MgCaAl4O8 (F-43m)

MgCaAl4O8 was built from MgCdAl4O8 (F-43m; itself made from MgAl2O4 by substitution) by replacing Cd by Ca.

How was it computed?
VASP relaxed the cell in PBEsol, with PBE PAW potentials (O, Mg, Al, Ca_sv), a 520 eV cutoff, Gaussian smearing of 0.02 eV. That geometry also served for the hybrid PBE0@PBE (GPAW). A copy was also relaxed with the machine-learned potential MACE-MPA-0.

Computing times, on virtual CPUs of a shared Intel Xeon server
Method | k-points | One run
PBEsol (VASP) | 5×5×5 | not given
PBE0@PBE (GPAW) | 3×3×3 | 1.9 min on 4 CPUs
MACE-MPA-0 | n/a | under 1 s on 1 CPU
One run is the wall time to compute the 14-atom cell from scratch, at fixed geometry with those k-points, plus any analysis of its bands, orbitals and charges, which differs between methods.

What does the calculation predict?
Property | Method and value
Band gap (eV) | PBEsol gives 4.43, PBE0@PBE gives 7.00
Formation energy (eV/atom) | PBEsol gives −3.048, MACE-MPA-0 gives −3.080
Volume per atom (Å³) | PBEsol gives 10.18, MACE-MPA-0 gives 10.40
Mean static permittivity | PBEsol gives 9.0
Bulk modulus (GPa) | PBEsol gives 179, MACE-MPA-0 gives 167
Harmonic-mean electron mass (m_e) | PBEsol gives 0.363
Long-wavelength refractive index | PBEsol gives 1.80
Shear modulus (GPa) | PBEsol gives 67, MACE-MPA-0 gives 63
Debye temperature from elasticity (K) | PBEsol gives 674, MACE-MPA-0 gives 657
Highest TO phonon at Γ (cm⁻¹) | PBEsol gives 803, MACE-MPA-0 gives 795

In PBEsol the gap is indirect; the valence edge is mainly O p; the conduction edge is mainly O s and Al s.

What is known of its stability?
At 0 K, PBEsol finds no imaginary vibration at the zone centre.

Where are the atoms?
Cubic, F-43m (No. 216), with a = 8.292 Å
O 16e (0.145, 0.145, 0.645), 16e (0.111, 0.111, 0.111)
Mg 4c (1/4, 1/4, 1/4)
Al 16e (0.126, 0.126, 0.874)
Ca 4b (0, 0, 1/2)

Ca has 4 O at 2.08 Å; Mg has 4 O at 2.00 Å; Al has 6 O at 1.91 to 1.97 Å.